Relaxed structures: C6H12AgN2O8

Biaxial strain was applied to C6H12AgN2O8 in the (001) plane. Positive strain is tensile. The atoms and the rest of the lattice relaxed, so that the only stress is the imposed one.

C6H12AgN2O8 (P-1), -2.4% biaxial strain in the (001) plane, relaxed in r2SCAN+D3(BJ):
{"group": "P-1", "cell": {"a": 4.551, "b": 6.273, "c": 9.356, "alpha": 88.22, "beta": 88.39, "gamma": 74.52}, "sites": [["Ag", "1a", 0, 0, 0], ["C", "2i", 0.0954, 0.3196, 0.2086], ["C", "2i", 0.1021, 0.7957, 0.7068], ["C", "2i", 0.1814, 0.7337, 0.5567], ["H", "2i", 0.0217, 0.2138, 0.5087], ["H", "2i", 0.2553, 0.5543, 0.5508], ["H", "2i", 0.3574, 0.806, 0.5129], ["H", "2i", 0.3724, 0.5981, 0.1739], ["H", "2i", 0.3989, 0.3363, 0.9504], ["H", "2i", 0.4285, 0.1514, 0.7725], ["N", "2i", 0.1887, 0.9425, 0.7749], ["O", "2i", 0.1527, 0.2724, 0.0767], ["O", "2i", 0.1936, 0.4582, 0.2696], ["O", "2i", 0.3663, 0.0496, 0.7014], ["O", "2i", 0.4552, 0.7164, 0.1278]]}

C6H12AgN2O8 (P-1), -2.4% biaxial strain in the (001) plane, relaxed in rVV10:
{"group": "P-1", "cell": {"a": 4.535, "b": 6.393, "c": 9.416, "alpha": 88.55, "beta": 88.08, "gamma": 74.57}, "sites": [["Ag", "1a", 0, 0, 0], ["C", "2i", 0.0928, 0.3211, 0.211], ["C", "2i", 0.1027, 0.7949, 0.7036], ["C", "2i", 0.1806, 0.7351, 0.5526], ["H", "2i", 0.0251, 0.2112, 0.5117], ["H", "2i", 0.2541, 0.558, 0.5444], ["H", "2i", 0.3587, 0.8065, 0.5086], ["H", "2i", 0.3714, 0.6002, 0.1749], ["H", "2i", 0.397, 0.3348, 0.95], ["H", "2i", 0.4268, 0.1517, 0.7684], ["N", "2i", 0.1885, 0.9414, 0.7718], ["O", "2i", 0.1494, 0.2758, 0.0777], ["O", "2i", 0.192, 0.4594, 0.2719], ["O", "2i", 0.3657, 0.0503, 0.6965], ["O", "2i", 0.4554, 0.7179, 0.1295]]}

C6H12AgN2O8 (P-1), -1.2% biaxial strain in the (001) plane, relaxed in r2SCAN+D3(BJ):
{"group": "P-1", "cell": {"a": 4.607, "b": 6.349, "c": 9.229, "alpha": 87.42, "beta": 88.52, "gamma": 74.52}, "sites": [["Ag", "1a", 0, 0, 0], ["C", "2i", 0.0936, 0.3185, 0.2067], ["C", "2i", 0.1045, 0.7942, 0.7072], ["C", "2i", 0.1849, 0.7321, 0.556], ["H", "2i", 0.0148, 0.2154, 0.5115], ["H", "2i", 0.2566, 0.5547, 0.5521], ["H", "2i", 0.3602, 0.8027, 0.5119], ["H", "2i", 0.3707, 0.6014, 0.1754], ["H", "2i", 0.4029, 0.3299, 0.948], ["H", "2i", 0.4278, 0.1464, 0.7697], ["N", "2i", 0.1896, 0.9397, 0.7748], ["O", "2i", 0.154, 0.2692, 0.0741], ["O", "2i", 0.1887, 0.4563, 0.2673], ["O", "2i", 0.3665, 0.0449, 0.6996], ["O", "2i", 0.4544, 0.7196, 0.1316]]}

C6H12AgN2O8 (P-1), -1.2% biaxial strain in the (001) plane, relaxed in rVV10:
{"group": "P-1", "cell": {"a": 4.591, "b": 6.47, "c": 9.281, "alpha": 87.73, "beta": 88.23, "gamma": 74.57}, "sites": [["Ag", "1a", 0, 0, 0], ["C", "2i", 0.0915, 0.3196, 0.2093], ["C", "2i", 0.1053, 0.7938, 0.7039], ["C", "2i", 0.1851, 0.7336, 0.5518], ["H", "2i", 0.0169, 0.2131, 0.515], ["H", "2i", 0.2567, 0.5584, 0.5459], ["H", "2i", 0.3624, 0.8035, 0.5076], ["H", "2i", 0.37, 0.6027, 0.1768], ["H", "2i", 0.4011, 0.3289, 0.9475], ["H", "2i", 0.4267, 0.1469, 0.7657], ["N", "2i", 0.1896, 0.9389, 0.7717], ["O", "2i", 0.1516, 0.2723, 0.0752], ["O", "2i", 0.1878, 0.4568, 0.2701], ["O", "2i", 0.3667, 0.0457, 0.6947], ["O", "2i", 0.4543, 0.7204, 0.1334]]}

C6H12AgN2O8 (P-1), +1.2% biaxial strain in the (001) plane, relaxed in r2SCAN+D3(BJ):
{"group": "P-1", "cell": {"a": 4.719, "b": 6.504, "c": 8.983, "alpha": 86.01, "beta": 88.57, "gamma": 74.53}, "sites": [["Ag", "1a", 0, 0, 0], ["C", "2i", 0.0899, 0.3168, 0.2028], ["C", "2i", 0.1098, 0.7906, 0.708], ["C", "2i", 0.1932, 0.7278, 0.5547], ["H", "2i", 0.0019, 0.7841, 0.482], ["H", "2i", 0.2548, 0.5542, 0.5539], ["H", "2i", 0.3679, 0.6087, 0.1791], ["H", "2i", 0.3711, 0.7918, 0.511], ["H", "2i", 0.4098, 0.318, 0.9426], ["H", "2i", 0.4274, 0.1353, 0.7639], ["N", "2i", 0.192, 0.9337, 0.7745], ["O", "2i", 0.1557, 0.2635, 0.0689], ["O", "2i", 0.1805, 0.4525, 0.2625], ["O", "2i", 0.3675, 0.0351, 0.6955], ["O", "2i", 0.4516, 0.7263, 0.1394]]}

C6H12AgN2O8 (P-1), +1.2% biaxial strain in the (001) plane, relaxed in rVV10:
{"group": "P-1", "cell": {"a": 4.702, "b": 6.627, "c": 9.025, "alpha": 86.29, "beta": 88.32, "gamma": 74.57}, "sites": [["Ag", "1a", 0, 0, 0], ["C", "2i", 0.0878, 0.3175, 0.2057], ["C", "2i", 0.1115, 0.7904, 0.7046], ["C", "2i", 0.1961, 0.7291, 0.5505], ["H", "2i", 0.0046, 0.788, 0.4775], ["H", "2i", 0.2542, 0.5579, 0.5477], ["H", "2i", 0.3669, 0.6089, 0.1809], ["H", "2i", 0.3789, 0.7902, 0.5078], ["H", "2i", 0.4083, 0.3181, 0.942], ["H", "2i", 0.4266, 0.1365, 0.7598], ["N", "2i", 0.192, 0.9335, 0.7714], ["O", "2i", 0.1545, 0.2661, 0.0703], ["O", "2i", 0.1791, 0.4527, 0.2659], ["O", "2i", 0.3682, 0.0363, 0.6906], ["O", "2i", 0.4514, 0.7259, 0.1414]]}

C6H12AgN2O8 (P-1), +2.4% biaxial strain in the (001) plane, relaxed in r2SCAN+D3(BJ):
{"group": "P-1", "cell": {"a": 4.775, "b": 6.582, "c": 8.861, "alpha": 85.36, "beta": 88.6, "gamma": 74.53}, "sites": [["Ag", "1a", 0, 0, 0], ["C", "2i", 0.0881, 0.3162, 0.2007], ["C", "2i", 0.1125, 0.7883, 0.7085], ["C", "2i", 0.1978, 0.7246, 0.5542], ["H", "2i", 0.0119, 0.7842, 0.4784], ["H", "2i", 0.2519, 0.5532, 0.555], ["H", "2i", 0.3671, 0.6124, 0.1811], ["H", "2i", 0.3787, 0.7836, 0.5115], ["H", "2i", 0.4126, 0.3125, 0.9397], ["H", "2i", 0.4268, 0.1294, 0.7608], ["N", "2i", 0.1929, 0.9307, 0.7743], ["O", "2i", 0.1565, 0.2606, 0.0664], ["O", "2i", 0.1769, 0.4509, 0.2599], ["O", "2i", 0.3677, 0.0301, 0.6933], ["O", "2i", 0.4503, 0.7295, 0.1434]]}

C6H12AgN2O8 (P-1), +2.4% biaxial strain in the (001) plane, relaxed in rVV10:
{"group": "P-1", "cell": {"a": 4.758, "b": 6.706, "c": 8.896, "alpha": 85.54, "beta": 88.54, "gamma": 74.57}, "sites": [["Ag", "1a", 0, 0, 0], ["C", "2i", 0.0861, 0.317, 0.2035], ["C", "2i", 0.1142, 0.7881, 0.7054], ["C", "2i", 0.2015, 0.7254, 0.5506], ["H", "2i", 0.0154, 0.7865, 0.4738], ["H", "2i", 0.2533, 0.5561, 0.5501], ["H", "2i", 0.3662, 0.6121, 0.1828], ["H", "2i", 0.3866, 0.7821, 0.5091], ["H", "2i", 0.4109, 0.3132, 0.939], ["H", "2i", 0.4254, 0.1311, 0.7568], ["N", "2i", 0.1925, 0.9306, 0.7713], ["O", "2i", 0.1557, 0.2631, 0.0677], ["O", "2i", 0.175, 0.4514, 0.2631], ["O", "2i", 0.3679, 0.0316, 0.6885], ["O", "2i", 0.4508, 0.7284, 0.1453]]}

C6H12AgN2O8 (P-1), +2.4% biaxial strain in the (001) plane, other dimensions held, relaxed in r2SCAN+D3(BJ):
{"group": "P-1", "cell": {"a": 4.775, "b": 6.581, "c": 9.104, "alpha": 86.5, "beta": 88.61, "gamma": 74.52}, "sites": [["Ag", "1a", 0, 0, 0], ["C", "2i", 0.0925, 0.3154, 0.1994], ["C", "2i", 0.1052, 0.7898, 0.7119], ["C", "2i", 0.1875, 0.7263, 0.5603], ["H", "2i", 0.0001, 0.7848, 0.4881], ["H", "2i", 0.2442, 0.5548, 0.5588], ["H", "2i", 0.3667, 0.7863, 0.5182], ["H", "2i", 0.3706, 0.6127, 0.177], ["H", "2i", 0.4123, 0.3141, 0.942], ["H", "2i", 0.4204, 0.1305, 0.7655], ["N", "2i", 0.1867, 0.9322, 0.7772], ["O", "2i", 0.1578, 0.2597, 0.0675], ["O", "2i", 0.1821, 0.4508, 0.2575], ["O", "2i", 0.3592, 0.0322, 0.6986], ["O", "2i", 0.4514, 0.7295, 0.1394]]}

C6H12AgN2O8 (P-1), +2.4% biaxial strain in the (001) plane, other dimensions held, relaxed in rVV10:
{"group": "P-1", "cell": {"a": 4.758, "b": 6.706, "c": 9.15, "alpha": 86.83, "beta": 88.23, "gamma": 74.57}, "sites": [["Ag", "1a", 0, 0, 0], ["C", "2i", 0.0902, 0.3165, 0.2024], ["C", "2i", 0.1069, 0.7894, 0.7082], ["C", "2i", 0.1902, 0.7276, 0.5557], ["H", "2i", 0.0029, 0.7895, 0.4834], ["H", "2i", 0.2423, 0.5587, 0.5517], ["H", "2i", 0.3687, 0.6135, 0.179], ["H", "2i", 0.3746, 0.7843, 0.5145], ["H", "2i", 0.4112, 0.3137, 0.9411], ["H", "2i", 0.4201, 0.1314, 0.7608], ["N", "2i", 0.1869, 0.9316, 0.7737], ["O", "2i", 0.1569, 0.2624, 0.069], ["O", "2i", 0.18, 0.4516, 0.2608], ["O", "2i", 0.3598, 0.0333, 0.6931], ["O", "2i", 0.4506, 0.7298, 0.1417]]}
